Relaxed structures from a DFT study of interstitial Mo in RuSi (P213)

They can include metastable forms and reference structures, such as a clean host or a free molecule. Learned potentials proposed many of the starting structures, and made any amorphous part.

A periodic cell (MoRu36Si36, charge +4, atomic moments summing to 2 μB), relaxed in r2SCAN:
73
Lattice="0 -4.7051 -9.4102 -9.4102 0 4.7051 -4.7051 9.4102 0" pbc="T T T"
Ru -5.229 2.917 -7.686
Si -2.825 -2.792 -7.487
Si -5.028 -4.427 -6.763
Si -5.118 0.397 -6.676
Si -5.214 5.048 -6.682
Ru -7.571 4.147 -6.551
Ru -2.904 -0.558 -6.503
Ru -7.557 -0.598 -6.401
Ru -6.285 -3.117 -5.451
Si -9.582 -1.622 -5.365
Ru -6.461 1.889 -5.365
Ru -1.803 -2.915 -5.277
Ru -11.179 1.793 -5.253
Si -4.228 -1.979 -5.133
Si -8.972 2.797 -5.127
Si -4.261 2.78 -5.118
Si -1.922 -0.432 -4.291
Si -11.326 4.236 -4.318
Si -6.604 4.286 -4.309
Ru -8.825 -4.073 -4.229
Si -11.419 -0.35 -4.219
Ru -4.118 0.545 -4.18
Ru -4.139 5.276 -4.169
Mo -7.633 -1.836 -4.131
Ru -8.86 0.577 -4.131
Ru -8.8 5.203 -4.146
Si -6.402 0.12 -4.019
Ru -5.336 -1.842 -2.957
Ru -10.026 -1.821 -2.906
Ru -9.971 2.897 -2.902
Ru -5.271 2.878 -2.913
Ru -5.28 7.579 -2.89
Si -12.179 1.917 -2.78
Si -2.8 1.922 -2.799
Si -7.476 6.586 -2.771
Si -7.534 1.994 -2.714
Si -7.861 -3.023 -2.15
Si -5.102 5.087 -1.953
Si -9.86 0.419 -1.91
Si -5.073 0.385 -1.882
Si -9.786 5.098 -1.938
Ru -7.63 -0.571 -1.757
Ru -2.92 -0.629 -1.832
Ru -12.31 4.114 -1.79
Ru -7.6 4.135 -1.78
Ru -2.879 4.138 -1.787
Ru -1.9 1.685 -0.612
Ru -11.208 1.779 -0.565
Ru -6.514 1.762 -0.557
Ru -6.489 6.463 -0.567
Si -4.303 2.741 -0.46
Ru -11.097 6.438 -0.482
Si -4.28 7.45 -0.464
Si -8.993 2.747 -0.429
Si -8.915 7.403 -0.423
Si -9.08 -1.849 -0.323
Si -6.631 -0.442 0.443
Si -11.351 4.251 0.431
Si -6.597 4.264 0.408
Si -6.656 8.908 0.363
Ru -4.151 0.498 0.5
Ru -4.152 5.262 0.544
Ru -8.86 0.543 0.569
Ru -8.784 5.206 0.586
Ru -5.226 2.886 1.739
Ru -9.987 2.878 1.76
Ru -9.936 7.539 1.782
Si -7.44 1.92 1.894
Si -12.165 6.595 1.949
Si -7.427 6.641 1.859
Si -9.798 5.176 2.72
Si -9.82 0.367 2.768
Ru -12.298 8.801 2.877

A periodic cell (MoRu36Si36, charge +2), relaxed in r2SCAN:
73
Lattice="0 -4.7051 -9.4102 -9.4102 0 4.7051 -4.7051 9.4102 0" pbc="T T T"
Ru -5.266 2.839 -7.62
Si -2.851 -2.781 -7.482
Si -5.039 -4.395 -6.759
Si -5.151 0.401 -6.698
Si -5.187 5.031 -6.622
Ru -7.559 -0.543 -6.544
Ru -2.917 -0.53 -6.495
Ru -7.575 4.13 -6.519
Ru -6.151 -2.954 -5.456
Ru -1.786 -2.909 -5.273
Ru -11.19 1.829 -5.256
Ru -6.474 1.846 -5.26
Si -8.981 2.801 -5.099
Si -4.282 2.76 -5.1
Si -4.132 -1.928 -5.047
Si -1.921 -0.418 -4.275
Si -6.455 -0.194 -4.269
Si -6.602 4.269 -4.287
Si -11.33 4.362 -4.307
Mo -7.89 -2.056 -4.222
Si -11.434 -0.281 -4.157
Ru -4.15 0.535 -4.162
Ru -9 -4.165 -4.132
Ru -8.877 0.568 -4.133
Ru -8.788 5.219 -4.135
Ru -4.146 5.249 -4.11
Ru -5.28 -1.86 -2.89
Ru -10.092 -1.801 -2.921
Ru -9.991 2.921 -2.894
Ru -5.228 2.883 -2.884
Ru -5.258 7.588 -2.903
Si -12.195 1.937 -2.774
Si -7.461 1.943 -2.778
Si -2.791 1.911 -2.8
Si -7.457 6.596 -2.764
Si -12.258 6.371 -2.255
Si -9.844 0.415 -1.9
Si -5.099 0.355 -1.923
Si -9.762 5.108 -1.912
Si -5.077 5.086 -1.908
Ru -7.641 -0.634 -1.802
Ru -2.903 -0.613 -1.835
Ru -12.32 4.11 -1.773
Ru -7.568 4.111 -1.787
Ru -2.823 4.135 -1.76
Ru -6.511 1.721 -0.589
Ru -1.893 1.681 -0.615
Ru -11.217 1.778 -0.554
Ru -6.487 6.474 -0.577
Si -8.978 2.728 -0.47
Si -4.284 2.701 -0.495
Si -9.033 -1.917 -0.357
Ru -11.127 6.435 -0.395
Si -8.944 7.433 -0.433
Si -4.301 7.496 -0.425
Si -6.639 -0.459 0.434
Si -11.37 4.235 0.448
Si -6.604 4.276 0.408
Si -6.659 8.896 0.397
Ru -4.142 0.477 0.497
Ru -8.798 5.239 0.539
Ru -4.157 5.283 0.528
Ru -8.844 0.543 0.562
Ru -9.961 2.884 1.717
Ru -5.191 2.889 1.67
Ru -9.915 7.568 1.801
Si -7.404 1.93 1.901
Si -7.439 6.606 1.92
Si -12.185 6.659 1.969
Si -9.81 5.263 2.652
Si -9.81 0.373 2.785
Ru -12.303 8.86 2.92
Si -9.731 3.302 3.97

A periodic cell (MoRu36Si36, charge +3, atomic moments summing to 1 μB), relaxed in r2SCAN:
73
Lattice="0 -4.7051 -9.4102 -9.4102 0 4.7051 -4.7051 9.4102 0" pbc="T T T"
Ru -5.258 2.863 -7.661
Si -2.839 -2.777 -7.49
Si -5.045 -4.43 -6.779
Si -5.139 0.403 -6.694
Si -5.237 5.01 -6.657
Ru -7.566 -0.604 -6.493
Ru -2.899 -0.531 -6.504
Ru -7.584 4.137 -6.538
Ru -6.176 -3.019 -5.466
Si -9.613 -1.538 -5.384
Ru -1.804 -2.912 -5.278
Ru -11.174 1.812 -5.255
Ru -6.473 1.879 -5.308
Si -4.157 -1.94 -5.099
Si -8.968 2.785 -5.106
Si -4.276 2.775 -5.111
Si -1.928 -0.415 -4.279
Si -11.335 4.317 -4.315
Si -6.606 4.273 -4.298
Ru -8.942 -4.107 -4.165
Mo -7.711 -1.985 -4.158
Si -11.412 -0.314 -4.201
Si -6.438 -0.044 -4.156
Ru -4.137 0.548 -4.177
Ru -4.145 5.28 -4.154
Ru -8.864 0.559 -4.105
Ru -8.795 5.216 -4.135
Ru -10.047 -1.81 -2.903
Ru -5.288 -1.849 -2.935
Ru -9.983 2.92 -2.902
Ru -5.244 2.892 -2.892
Ru -5.276 7.587 -2.887
Si -12.184 1.929 -2.785
Si -2.8 1.924 -2.796
Si -7.483 1.97 -2.755
Si -7.47 6.591 -2.762
Si -12.579 6.379 -2.113
Si -9.845 0.427 -1.899
Si -5.093 0.372 -1.916
Si -9.776 5.103 -1.929
Si -5.083 5.094 -1.933
Ru -7.627 -0.607 -1.77
Ru -2.912 -0.612 -1.836
Ru -12.323 4.109 -1.784
Ru -7.585 4.118 -1.781
Ru -2.844 4.148 -1.783
Ru -6.508 1.741 -0.573
Ru -1.891 1.692 -0.608
Ru -11.21 1.786 -0.56
Ru -6.494 6.465 -0.57
Si -4.286 2.724 -0.49
Ru -11.094 6.438 -0.463
Si -8.989 2.742 -0.447
Si -8.92 7.41 -0.436
Si -4.293 7.478 -0.445
Si -9.086 -1.843 -0.319
Si -6.631 -0.453 0.441
Si -11.357 4.25 0.434
Si -6.599 4.263 0.413
Si -6.659 8.898 0.377
Ru -4.146 0.486 0.494
Ru -4.148 5.276 0.529
Ru -8.854 0.547 0.565
Ru -8.798 5.209 0.568
Ru -9.98 2.88 1.743
Ru -5.18 2.886 1.692
Ru -9.919 7.536 1.78
Si -7.396 1.916 1.887
Si -7.438 6.612 1.895
Si -12.169 6.624 1.958
Si -9.805 5.199 2.701
Si -9.809 0.376 2.783
Ru -12.297 8.832 2.896

A periodic cell (MoRu36Si36, charge +3, atomic moments summing to 1 μB), relaxed in r2SCAN:
73
Lattice="0 -4.7051 -9.4102 -9.4102 0 4.7051 -4.7051 9.4102 0" pbc="T T T"
Ru -5.204 2.911 -7.637
Si -2.73 -2.757 -7.487
Si -5.069 0.454 -6.656
Si -5.125 5.125 -6.654
Ru -7.63 -0.441 -6.554
Ru -2.917 -0.582 -6.483
Ru -7.584 4.159 -6.534
Ru -6.668 -2.898 -5.38
Mo -10.06 4.473 -5.372
Ru -1.747 -2.914 -5.29
Ru -11.16 1.829 -5.297
Ru -6.444 1.798 -5.269
Si -8.759 2.521 -5.164
Si -4.279 -2.09 -5.144
Si -8.998 -1.841 -5.145
Si -4.242 2.742 -5.094
Si -6.599 -0.455 -4.352
Si -6.422 4.213 -4.37
Si -11.305 -0.409 -4.325
Si -1.939 -0.432 -4.297
Ru -8.922 -4.077 -4.154
Ru -4.129 0.534 -4.153
Ru -4.142 5.24 -4.164
Ru -8.797 0.514 -4.13
Si -11.85 3.939 -4.048
Ru -8.433 5.233 -3.944
Ru -5.25 -1.836 -2.964
Ru -9.967 -1.769 -2.918
Ru -5.226 2.847 -2.867
Ru -9.9 2.887 -2.911
Ru -5.238 7.588 -2.948
Si -7.46 -2.749 -2.831
Si -2.767 1.947 -2.796
Si -12.152 1.859 -2.726
Si -7.436 1.893 -2.688
Si -7.404 6.748 -2.669
Si -5.104 0.377 -1.961
Si -9.819 0.408 -1.93
Si -9.73 5.112 -1.926
Si -5.123 5.09 -1.94
Ru -7.596 -0.566 -1.846
Ru -2.845 -0.512 -1.813
Ru -12.306 4.143 -1.761
Ru -2.876 4.187 -1.827
Ru -7.521 4.075 -1.665
Ru -11.217 1.783 -0.573
Ru -1.743 1.858 -0.612
Ru -11.216 6.494 -0.598
Si -8.997 -1.955 -0.467
Ru -6.456 1.684 -0.46
Si -9.016 2.761 -0.453
Si -4.255 2.806 -0.453
Ru -6.486 6.504 -0.535
Si -4.332 7.415 -0.497
Si -8.99 7.51 -0.476
Si -6.84 -0.607 0.324
Si -11.329 4.32 0.412
Si -6.544 9.019 0.388
Ru -8.906 0.556 0.526
Ru -3.98 0.604 0.456
Si -6.623 4.347 0.478
Ru -8.867 5.33 0.523
Ru -4.077 5.272 0.524
Ru -9.978 2.941 1.75
Ru -9.976 7.681 1.744
Si -7.636 2.132 1.838
Ru -5.225 2.973 1.761
Si -5.659 0.71 1.916
Si -12.186 6.616 1.897
Si -7.419 6.677 1.884
Si -9.877 0.426 2.715
Si -9.846 5.146 2.7
Ru -12.401 8.845 2.865

A periodic cell (MoRu36Si36, charge +2), relaxed in r2SCAN:
73
Lattice="0 -4.7051 -9.4102 -9.4102 0 4.7051 -4.7051 9.4102 0" pbc="T T T"
Ru -5.283 2.974 -7.651
Si -2.768 -2.741 -7.48
Si -4.866 0.846 -6.868
Si -5.129 5.151 -6.657
Si -5.112 -4.282 -6.637
Ru -2.941 -0.565 -6.486
Ru -7.613 4.139 -6.496
Si -5.649 -0.743 -5.632
Ru -6.503 1.737 -5.304
Ru -11.29 1.861 -5.305
Ru -6.447 -2.905 -5.25
Ru -1.808 -2.94 -5.241
Si -9.011 -1.913 -5.103
Si -9.078 2.844 -5.134
Si -4.296 2.787 -5.078
Si -4.006 -2.077 -4.85
Si -11.339 -0.405 -4.322
Si -1.949 -0.389 -4.251
Si -6.64 4.233 -4.298
Si -11.371 4.284 -4.291
Ru -8.859 -4.121 -4.166
Ru -9.069 0.649 -4.213
Ru -4.204 0.479 -4.117
Ru -8.822 5.18 -4.093
Ru -4.19 5.241 -4.115
Mo -7.031 -0.506 -3.857
Ru -9.958 -1.795 -2.876
Ru -9.999 2.927 -2.881
Ru -5.29 2.865 -2.908
Ru -5.312 7.61 -2.888
Si -7.499 1.897 -2.757
Si -12.143 1.992 -2.831
Si -7.518 -2.819 -2.678
Ru -5.218 -1.927 -2.733
Si -2.81 1.914 -2.742
Si -7.469 6.59 -2.679
Si -9.881 0.404 -1.896
Si -5.184 0.392 -1.918
Si -9.838 5.084 -1.852
Si -5.159 5.089 -1.925
Ru -2.929 -0.544 -1.754
Ru -7.622 4.111 -1.772
Ru -2.937 4.144 -1.803
Ru -12.36 4.162 -1.79
Ru -7.58 -0.552 -1.493
Ru -11.288 1.789 -0.558
Ru -6.539 1.796 -0.519
Ru -1.817 1.823 -0.535
Si -4.314 2.762 -0.464
Ru -11.258 6.451 -0.484
Ru -6.532 6.485 -0.523
Si -4.339 7.541 -0.468
Si -9.048 -1.966 -0.358
Si -9.065 2.776 -0.406
Si -9.026 7.468 -0.383
Si -11.407 4.263 0.427
Si -6.702 4.282 0.417
Si -6.684 9.038 0.412
Ru -4.117 5.324 0.451
Si -6.635 -0.329 0.604
Ru -8.944 0.583 0.576
Ru -4.17 0.591 0.59
Ru -8.912 5.247 0.562
Ru -5.257 2.964 1.723
Ru -10.054 2.9 1.779
Ru -9.973 7.615 1.81
Si -7.497 1.933 1.894
Si -12.225 6.69 1.909
Si -7.509 6.66 1.909
Si -9.946 5.119 2.75
Si -9.877 0.429 2.787
Ru -7.743 4.129 2.815
Ru -12.331 8.921 2.887

A periodic cell (MoRu36Si36, charge +3, atomic moments summing to 1 μB), relaxed in r2SCAN:
73
Lattice="0 -4.7051 -9.4102 -9.4102 0 4.7051 -4.7051 9.4102 0" pbc="T T T"
Ru -5.28 2.978 -7.653
Si -2.775 -2.745 -7.481
Si -4.871 0.853 -6.865
Si -5.124 5.151 -6.657
Si -5.114 -4.287 -6.636
Ru -2.941 -0.565 -6.486
Ru -7.614 4.138 -6.497
Si -5.637 -0.747 -5.631
Ru -6.5 1.736 -5.295
Ru -11.291 1.858 -5.304
Ru -6.444 -2.907 -5.245
Ru -1.805 -2.934 -5.244
Si -9.021 -1.91 -5.105
Si -9.078 2.841 -5.133
Si -4.289 2.788 -5.076
Si -4.001 -2.085 -4.852
Si -11.345 -0.413 -4.322
Si -6.638 4.237 -4.299
Si -11.368 4.282 -4.287
Ru -8.852 -4.111 -4.166
Si -1.948 -0.387 -4.249
Ru -9.069 0.638 -4.217
Ru -4.205 0.484 -4.114
Ru -8.821 5.175 -4.096
Ru -4.192 5.243 -4.119
Mo -7.027 -0.498 -3.865
Ru -9.969 -1.799 -2.868
Ru -9.993 2.921 -2.88
Ru -5.294 2.866 -2.911
Ru -5.308 7.609 -2.887
Si -7.504 1.907 -2.762
Si -12.141 1.991 -2.832
Si -7.511 -2.819 -2.678
Ru -5.217 -1.927 -2.749
Si -2.81 1.915 -2.741
Si -7.469 6.588 -2.682
Si -9.885 0.404 -1.895
Si -5.184 0.392 -1.916
Si -9.837 5.085 -1.852
Si -5.16 5.089 -1.928
Ru -2.935 -0.553 -1.756
Ru -7.623 4.115 -1.767
Ru -2.94 4.142 -1.802
Ru -12.353 4.16 -1.792
Ru -7.588 -0.548 -1.504
Ru -11.286 1.791 -0.557
Ru -6.542 1.795 -0.525
Ru -1.821 1.817 -0.536
Si -4.317 2.76 -0.463
Ru -11.255 6.455 -0.485
Ru -6.528 6.487 -0.528
Si -4.335 7.539 -0.466
Si -9.045 -1.966 -0.36
Si -9.066 2.778 -0.405
Si -9.028 7.47 -0.379
Si -11.407 4.266 0.43
Si -6.698 4.286 0.417
Si -6.686 9.036 0.411
Ru -4.121 5.32 0.459
Si -6.64 -0.331 0.598
Ru -8.944 0.583 0.578
Ru -4.175 0.587 0.586
Ru -8.904 5.254 0.566
Ru -5.264 2.961 1.726
Ru -10.052 2.902 1.782
Ru -9.981 7.616 1.814
Si -7.5 1.933 1.895
Si -12.228 6.69 1.911
Si -7.503 6.66 1.913
Si -9.949 5.12 2.746
Si -9.876 0.432 2.785
Ru -7.736 4.129 2.822
Ru -12.332 8.923 2.894

A periodic cell (MoRu80Si80, charge +2), relaxed in r2SCAN:
161
Lattice="4.7051 9.4102 9.4102 9.4102 -4.7051 9.4102 4.7051 9.4102 -9.4102" pbc="T T T"
Ru 6.5 8.847 -6.513
Si 4.983 7.596 -5.193
Ru 5.065 5.417 -4.371
Si 7.449 8.976 -4.299
Si 7.512 13.659 -4.297
Ru 5.261 9.97 -4.159
Ru 4.135 7.625 -2.918
Ru 8.818 7.597 -2.931
Ru 8.856 12.305 -2.905
Si 6.608 6.602 -2.755
Si 6.651 11.324 -2.761
Si 8.93 5.098 -1.905
Si 4.396 5.153 -1.93
Si 8.978 9.796 -1.945
Si 8.99 14.512 -1.922
Ru 6.485 8.846 -1.806
Ru 11.183 8.829 -1.793
Ru 6.598 4.111 -1.43
Ru 2.913 1.794 -0.577
Ru 12.321 6.495 -0.553
Ru 7.625 11.171 -0.562
Ru 7.608 6.558 -0.517
Si 5.095 2.727 -0.363
Si 5.12 7.489 -0.388
Si 9.813 7.492 -0.388
Si 9.814 12.163 -0.422
Si 2.779 4.3 0.413
Si 12.153 4.312 0.429
Si 7.469 8.981 0.411
Si 12.172 8.985 0.403
Si 7.466 13.691 0.426
Ru 9.937 14.682 0.546
Ru 0.56 0.578 0.558
Si 7.538 4.418 0.639
Ru 5.256 5.305 0.648
Ru 9.956 5.296 0.577
Ru 5.275 9.957 0.573
Ru 9.967 9.961 0.555
Ru 4.137 2.908 1.81
Ru 8.874 2.902 1.835
Ru 4.113 7.64 1.82
Ru 8.848 7.647 1.832
Ru 13.557 7.625 1.781
Ru 8.817 12.306 1.771
Ru 8.83 17.054 1.783
Si 1.937 1.942 1.939
Si 6.655 1.932 1.946
Si 11.344 6.665 1.946
Si 11.356 11.315 1.892
Si 11.322 16.077 1.9
Si 6.638 6.676 1.976
Si 6.643 11.327 1.966
Si 13.706 9.806 2.748
Si 8.886 14.554 2.729
Si 4.307 0.44 2.782
Si 4.293 5.091 2.801
Si 8.999 5.148 2.797
Si 13.691 5.146 2.755
Si 9.006 9.844 2.777
Ru 11.113 13.527 2.8
Ru 11.183 4.208 2.909
Ru 6.491 8.861 2.94
Ru 11.222 8.876 2.91
Ru 6.507 4.136 2.955
Si 13.167 13.363 3.85
Ru 2.909 1.782 4.149
Ru 12.176 1.861 4.107
Ru 12.317 15.846 4.091
Ru 7.611 1.775 4.157
Ru 7.608 6.506 4.167
Ru 12.327 6.519 4.151
Ru 7.635 11.21 4.171
Ru 12.382 11.187 4.17
Si 5.122 2.746 4.304
Si 9.817 2.77 4.292
Si 5.131 7.481 4.319
Si 9.821 7.497 4.293
Si 14.534 7.465 4.294
Si 9.836 12.189 4.284
Si 14.841 12.008 4.533
Si 7.468 -0.421 5.13
Si 7.469 4.298 5.145
Si 12.159 4.303 5.113
Si 7.473 9.011 5.137
Si 12.187 8.96 5.132
Si 7.47 13.73 5.11
Ru 5.257 0.544 5.268
Ru 9.945 0.544 5.284
Ru 5.261 5.264 5.287
Ru 9.967 5.291 5.27
Ru 14.73 9.87 5.312
Ru 5.261 9.983 5.276
Ru 9.999 9.978 5.268
Ru 14.63 14.62 5.306
Mo 11.718 13.624 5.591
Ru 8.837 -1.797 6.505
Ru 8.852 2.917 6.494
Ru 4.133 7.622 6.511
Ru 8.848 7.632 6.504
Ru 13.564 7.599 6.514
Ru 8.941 12.386 6.508
Si 6.646 1.927 6.636
Si 11.354 1.927 6.63
Si 6.644 6.65 6.643
Si 11.356 6.637 6.648
Si 6.692 11.37 6.614
Ru 13.618 12.188 6.638
Si 6.637 -2.782 6.666
Si 16.075 11.296 6.723
Si 11.329 11.283 6.767
Si 9.003 0.397 7.482
Si 8.994 5.125 7.455
Si 13.709 5.117 7.461
Si 9.005 9.836 7.47
Si 13.726 9.77 7.545
Ru 11.219 -0.567 7.614
Ru 6.492 4.132 7.617
Ru 11.217 4.142 7.594
Ru 11.212 8.838 7.623
Ru 15.925 8.815 7.647
Ru 6.486 8.855 7.612
Ru 15.888 13.552 7.65
Ru 7.615 1.773 8.835
Ru 12.342 1.785 8.84
Ru 7.598 6.496 8.843
Ru 12.355 6.494 8.844
Si 9.834 2.755 8.937
Si 9.8 7.504 8.95
Ru 12.338 11.119 8.932
Ru 17.027 11.202 8.874
Si 9.825 -1.931 8.984
Si 5.11 7.486 8.993
Si 14.557 7.451 9.023
Si 14.522 12.157 9.033
Si 7.44 4.288 9.792
Si 12.214 4.279 9.784
Si 7.45 9.013 9.794
Ru 10.022 5.303 9.862
Si 12.166 8.945 9.85
Ru 9.976 0.577 9.966
Ru 14.689 9.949 10.009
Ru 9.965 9.957 9.981
Ru 8.853 2.954 11.14
Ru 13.576 7.601 11.225
Ru 8.852 7.678 11.178
Si 11.35 1.942 11.346
Si 11.418 6.658 11.3
Si 16.017 11.401 11.324
Si 9.213 5.518 11.94
Si 13.7 5.125 12.196
Si 13.702 9.813 12.204
Ru 11.202 -0.562 12.324
Ru 11.158 4.141 12.342
Ru 11.2 8.833 12.325
Ru 15.893 8.829 12.345
Ru 12.349 1.785 13.575
Ru 12.29 6.484 13.567
Si 9.831 7.483 13.731
Si 14.512 7.472 13.718
Si 12.186 4.312 14.57
Si 13.696 5.128 16.888

A periodic cell (MoRu80Si80, charge +3, atomic moments summing to 1 μB), relaxed in r2SCAN:
161
Lattice="4.7051 9.4102 9.4102 9.4102 -4.7051 9.4102 4.7051 9.4102 -9.4102" pbc="T T T"
Ru 6.5 8.85 -6.507
Si 4.996 7.59 -5.178
Ru 5.076 5.404 -4.335
Si 7.456 8.982 -4.298
Si 7.517 13.662 -4.297
Ru 5.268 9.973 -4.153
Ru 4.134 7.633 -2.914
Ru 8.822 7.602 -2.929
Ru 8.861 12.306 -2.903
Si 6.612 6.613 -2.764
Si 6.655 11.329 -2.763
Si 8.944 5.109 -1.911
Si 4.36 5.15 -1.919
Si 8.984 9.801 -1.944
Si 8.993 14.515 -1.921
Ru 6.49 8.844 -1.797
Ru 11.185 8.83 -1.792
Ru 6.593 4.141 -1.449
Ru 2.914 1.797 -0.574
Ru 12.324 6.497 -0.553
Ru 7.626 11.173 -0.561
Ru 7.606 6.551 -0.519
Si 5.098 2.736 -0.374
Si 5.111 7.499 -0.388
Si 9.814 7.491 -0.391
Si 9.818 12.163 -0.421
Si 2.776 4.304 0.417
Si 12.159 4.313 0.432
Si 7.471 8.988 0.423
Si 12.175 8.987 0.403
Si 7.469 13.694 0.431
Ru 0.561 0.578 0.561
Si 7.528 4.412 0.64
Ru 5.248 5.31 0.636
Ru 9.959 5.295 0.575
Ru 5.276 9.963 0.575
Ru 9.97 9.961 0.556
Ru 9.944 14.681 0.555
Ru 4.139 2.912 1.805
Ru 8.872 2.908 1.832
Ru 4.112 7.646 1.822
Ru 8.85 7.647 1.83
Ru 13.558 7.626 1.781
Ru 8.823 12.307 1.774
Ru 8.836 17.054 1.789
Si 1.939 1.945 1.938
Si 6.656 1.937 1.947
Si 11.346 6.666 1.945
Si 11.354 11.317 1.894
Si 11.324 16.083 1.904
Si 6.637 6.679 1.973
Si 6.645 11.332 1.968
Si 13.707 9.805 2.748
Si 8.888 14.552 2.735
Si 4.311 0.45 2.779
Si 4.292 5.097 2.797
Si 13.694 5.148 2.757
Si 9.006 5.153 2.797
Si 9.009 9.845 2.778
Ru 11.116 13.532 2.814
Ru 11.188 4.203 2.91
Ru 6.493 8.863 2.94
Ru 11.224 8.878 2.912
Ru 6.507 4.14 2.951
Si 13.194 13.358 3.829
Ru 2.914 1.787 4.148
Ru 12.192 1.857 4.114
Ru 12.32 15.851 4.096
Ru 7.616 1.779 4.157
Ru 7.611 6.508 4.165
Ru 12.331 6.519 4.151
Ru 7.639 11.212 4.172
Ru 12.389 11.189 4.17
Si 5.125 2.753 4.304
Si 9.82 2.776 4.293
Si 5.135 7.484 4.32
Si 9.824 7.498 4.293
Si 14.537 7.467 4.295
Si 9.843 12.187 4.292
Si 14.849 12.002 4.539
Si 7.47 -0.42 5.129
Si 7.471 4.302 5.144
Si 12.162 4.307 5.116
Si 7.474 9.013 5.137
Si 12.191 8.96 5.134
Si 7.476 13.726 5.116
Ru 5.262 0.548 5.267
Ru 9.952 0.55 5.284
Ru 5.264 5.266 5.286
Ru 9.969 5.293 5.269
Ru 14.736 9.868 5.316
Ru 5.263 9.986 5.276
Ru 10.002 9.98 5.268
Ru 14.637 14.627 5.308
Mo 11.76 13.624 5.577
Ru 8.842 -1.792 6.503
Ru 8.853 2.921 6.494
Ru 4.137 7.623 6.511
Ru 8.85 7.634 6.503
Ru 13.567 7.601 6.517
Ru 8.939 12.374 6.52
Si 6.647 1.933 6.636
Si 11.351 1.935 6.633
Si 11.357 6.641 6.648
Si 6.645 6.653 6.644
Si 6.688 11.371 6.619
Ru 13.629 12.192 6.638
Si 6.644 -2.779 6.665
Si 16.085 11.295 6.725
Si 11.336 11.288 6.757
Si 9.004 0.401 7.481
Si 8.994 5.131 7.454
Si 13.715 5.125 7.466
Si 9.008 9.839 7.471
Si 13.728 9.772 7.548
Ru 11.221 -0.561 7.616
Ru 6.494 4.138 7.619
Ru 11.217 4.15 7.596
Ru 11.217 8.844 7.621
Ru 6.488 8.859 7.612
Ru 15.93 8.817 7.652
Ru 15.895 13.552 7.652
Ru 7.614 1.775 8.832
Ru 12.333 1.797 8.846
Ru 7.6 6.503 8.844
Ru 12.356 6.5 8.847
Si 9.833 2.756 8.932
Si 9.801 7.513 8.948
Ru 12.336 11.134 8.926
Ru 17.034 11.203 8.878
Si 9.827 -1.93 8.984
Si 5.115 7.488 8.996
Si 14.558 7.457 9.023
Si 14.528 12.162 9.034
Si 7.446 4.293 9.79
Si 12.213 4.286 9.787
Si 7.449 9.016 9.792
Si 12.17 8.955 9.848
Ru 10.02 5.311 9.863
Ru 9.974 0.577 9.966
Ru 9.969 9.966 9.977
Ru 14.69 9.956 10.009
Ru 8.851 2.951 11.13
Ru 13.58 7.608 11.223
Ru 8.852 7.689 11.177
Si 11.348 1.943 11.348
Si 11.421 6.665 11.298
Si 16.024 11.399 11.329
Si 9.211 5.535 11.936
Si 13.703 5.129 12.197
Si 13.707 9.818 12.206
Ru 11.204 -0.559 12.324
Ru 11.149 4.142 12.342
Ru 11.203 8.84 12.323
Ru 15.898 8.835 12.347
Ru 12.352 1.788 13.577
Ru 12.293 6.487 13.565
Si 9.835 7.491 13.731
Si 14.515 7.474 13.716
Si 12.191 4.314 14.568
Si 13.698 5.129 16.889

A periodic cell (MoRu36Si36, charge +4, net moment 2 μB), relaxed in HSE06:
73
Lattice="0 -4.7051 -9.4102 -9.4102 0 4.7051 -4.7051 9.4102 0" pbc="T T T"
Ru -5.249 2.909 -7.676
Si -2.815 -2.781 -7.487
Si -5.023 -4.415 -6.756
Si -5.124 0.39 -6.681
Si -5.216 5.029 -6.676
Ru -2.924 -0.577 -6.487
Ru -7.604 -0.547 -6.454
Ru -7.586 4.125 -6.534
Ru -6.299 -3.126 -5.438
Si -9.537 -1.64 -5.388
Ru -6.446 1.87 -5.353
Ru -1.783 -2.924 -5.3
Ru -11.165 1.769 -5.265
Si -4.242 -1.994 -5.127
Si -8.982 2.792 -5.121
Si -4.263 2.769 -5.111
Si -1.933 -0.43 -4.293
Si -11.324 4.233 -4.327
Si -6.611 4.293 -4.313
Ru -8.85 -4.102 -4.182
Si -11.432 -0.364 -4.233
Ru -4.105 0.563 -4.153
Mo -7.625 -1.841 -4.139
Ru -8.815 0.588 -4.121
Ru -8.783 5.213 -4.138
Ru -4.126 5.271 -4.146
Si -6.383 0.083 -4.046
Ru -10.025 -1.795 -2.943
Ru -5.304 -1.807 -2.917
Ru -9.982 2.907 -2.914
Ru -5.275 2.9 -2.928
Ru -5.286 7.595 -2.906
Si -12.177 1.913 -2.776
Si -2.788 1.93 -2.791
Si -7.474 6.602 -2.766
Si -7.523 2.007 -2.719
Si -7.814 -3.044 -2.189
Si -9.851 0.415 -1.919
Si -5.048 0.391 -1.875
Si -9.786 5.103 -1.948
Si -5.108 5.089 -1.948
Ru -2.911 -0.62 -1.814
Ru -12.33 4.091 -1.785
Ru -7.611 4.126 -1.766
Ru -2.908 4.117 -1.778
Ru -7.652 -0.616 -1.749
Ru -6.503 1.738 -0.579
Ru -1.876 1.696 -0.617
Ru -11.193 1.77 -0.577
Ru -6.481 6.462 -0.578
Ru -11.11 6.43 -0.486
Si -4.293 7.449 -0.45
Si -4.311 2.737 -0.445
Si -8.995 2.751 -0.424
Si -8.936 7.419 -0.427
Si -9.068 -1.875 -0.315
Si -6.639 -0.441 0.44
Si -11.356 4.249 0.416
Si -6.616 4.277 0.411
Si -6.647 8.921 0.366
Ru -4.134 0.513 0.517
Ru -8.845 0.561 0.578
Ru -8.798 5.238 0.566
Ru -4.146 5.271 0.556
Ru -9.994 2.9 1.747
Ru -5.245 2.896 1.733
Ru -9.948 7.562 1.773
Si -7.437 1.919 1.913
Si -7.435 6.633 1.877
Si -12.166 6.606 1.954
Si -9.811 5.187 2.684
Si -9.816 0.37 2.762
Ru -12.318 8.788 2.895
